Crystal record: Fe2ZnSn4 (R-3m)

Fe2ZnSn4 was derived from Co2ZnSn4 (R-3m) by replacing Co by Fe.

Method
Our DFT code relaxed the cell in r2SCAN, with our DFT code's soft PAW datasets, plane waves to 500 eV, Gaussian smearing of 0.1 eV. That geometry also served for the hybrid HSE06 (our DFT code). A copy was also relaxed with PBEsol (our DFT code).

Computing times, on virtual CPUs of a shared AMD EPYC server
Method | k-points | One run
r2SCAN (our DFT code) | 11×11×11 | 2.6 min on 2 CPUs
r2SCAN (VASP) | 11×11×11 | not given
PBEsol (our DFT code) | 11×11×11 | 2.2 min on 1 CPU
OFR2 (VASP) | 11×11×11 | not given
LAK (VASP) | 11×11×11 | not given
HSE06 (our DFT code) | 9×9×9 | 86 s on 16 CPUs
HISS (our DFT code) | 9×9×9 | 2.3 min on 16 CPUs
One run is the wall time to compute the 7-atom cell from scratch, at fixed geometry with those k-points, plus any analysis of its bands, orbitals and charges, which differs between methods.

r2SCAN tends to overstate a metal's moments. HSE06 tends to make a metal's bands too wide and its moments too large, so a GGA is often nearer to measurement. The density of states is a broadened average over interpolated bands, and can be 20% or more from the value at the Fermi level itself. Bulk Fe2ZnSn4 was computed with parallel spins. At its relaxed geometry under PBEsol, the lower of two antiparallel starts ends about 15 meV per magnetic atom lower, so the moment, gap and stability given are not the ground state's. That test may not hold for r2SCAN, which finds much larger moments.

Properties
Property | Method and value
Formation energy (eV/atom) | r2SCAN gives 0.172, PBEsol gives 0.067
Spin moment per atom (μB) | r2SCAN gives 0.62, HSE06 gives 0.70, PBEsol gives 0.31
Volume per atom (Å³) | r2SCAN gives 20.75, PBEsol gives 19.18
Density of states at E_F (states/eV per atom) | r2SCAN gives 0.42, HSE06 gives 0.37, PBEsol gives 0.94
Highest phonon at Γ (cm⁻¹) | PBEsol gives 230

It has no band gap in r2SCAN, and the states at the Fermi level are mainly Fe d and Sn p. It has none in HSE06 or HISS either.

Stability
At 0 K, PBEsol finds no imaginary vibration at the zone centre. In r2SCAN it is unstable against its elements.

Structure
{"space_group": "R-3m (No. 166, hexagonal axes)", "abc_angstrom": [4.36, 4.36, 26.473], "angles": [90, 90, 120], "sites": [["Fe", "6c", 0, 0, 0.0959], ["Zn", "3a", 0, 0, 0], ["Sn", "6c", 0, 0, 0.2012], ["Sn", "6c", 0, 0, 0.3885]]}